Relaxed structures: YFeGe

In YFeGe, every Ge atom was replaced by Ga or Sn. Each began in the structure of YFeGe, and the atoms and the lattice relaxed within its symmetry.

YFeGe (P4/nmm), relaxed in r2SCAN (GPAW):
{"group": "P4/nmm", "origin": 2, "cell": {"a": 4.128, "c": 6.432}, "sites": [["Fe", "2a", 0.25, 0.75, 0], ["Ge", "2c", 0.25, 0.25, 0.1942], ["Y", "2c", 0.25, 0.25, 0.6949]]}

YFeGe (P4/nmm), relaxed in MS0 (VASP):
{"group": "P4/nmm", "origin": 2, "cell": {"a": 4.139, "c": 6.36}, "sites": [["Fe", "2a", 0.25, 0.75, 0], ["Ge", "2c", 0.25, 0.25, 0.1926], ["Y", "2c", 0.25, 0.25, 0.6958]]}

YFeGa (P4/nmm), relaxed in r2SCAN (GPAW):
{"group": "P4/nmm", "origin": 2, "cell": {"a": 4.261, "c": 6.259}, "sites": [["Fe", "2a", 0.25, 0.75, 0], ["Ga", "2c", 0.25, 0.25, 0.1885], ["Y", "2c", 0.25, 0.25, 0.7037]]}

YFeGa (P4/nmm), relaxed in MS0 (VASP):
{"group": "P4/nmm", "origin": 2, "cell": {"a": 4.276, "c": 6.203}, "sites": [["Fe", "2a", 0.25, 0.75, 0], ["Ga", "2c", 0.25, 0.25, 0.1856], ["Y", "2c", 0.25, 0.25, 0.7007]]}

YFeSn (P4/nmm), held on the lattice of YFeGe, spin-polarized, relaxed in PBEsol (VASP):
{"group": "P4/nmm", "origin": 2, "cell": {"a": 4.061, "c": 6.447}, "sites": [["Fe", "2a", 0.25, 0.75, 0], ["Sn", "2c", 0.25, 0.25, 0.2233], ["Y", "2c", 0.25, 0.25, 0.6917]]}

YFeSn (P4/nmm), held on the lattice of YFeGe, spin-polarized, relaxed in r2SCAN (GPAW) (doubtful):
{"group": "P4/nmm", "origin": 2, "cell": {"a": 4.128, "c": 6.434}, "sites": [["Fe", "2a", 0.25, 0.75, 0], ["Sn", "2c", 0.25, 0.25, 0.237], ["Y", "2c", 0.25, 0.25, 0.6862]]}

YFeSn (P4/nmm), held on the lattice of YFeGe, spin-polarized, relaxed in MS0 (VASP) (doubtful):
{"group": "P4/nmm", "origin": 2, "cell": {"a": 4.139, "c": 6.362}, "sites": [["Fe", "2a", 0.25, 0.75, 0], ["Sn", "2c", 0.25, 0.25, 0.23], ["Y", "2c", 0.25, 0.25, 0.6856]]}
